Relaxed structures: BN

A uniaxial stress strained BN along [11-20]. Positive strain is tensile. The atoms and the rest of the lattice relaxed, so that the only stress is the imposed one.

BN (P63mc), -1.5% uniaxial strain along [11-20], relaxed in PBEsol:
{"group": "Cmc2_1", "cell": {"a": 2.503, "b": 4.411, "c": 4.206}, "sites": [["B", "4a", 0, 0.3333, 0.0004], ["N", "4a", 0, 0.3341, 0.3746]]}

BN (P63mc), +1.5% uniaxial strain along [11-20], relaxed in PBEsol:
{"group": "Cmc2_1", "cell": {"a": 2.579, "b": 4.392, "c": 4.2}, "sites": [["B", "4a", 0, 0.3334, 0.5002], ["N", "4a", 0, 0.3326, 0.8748]]}
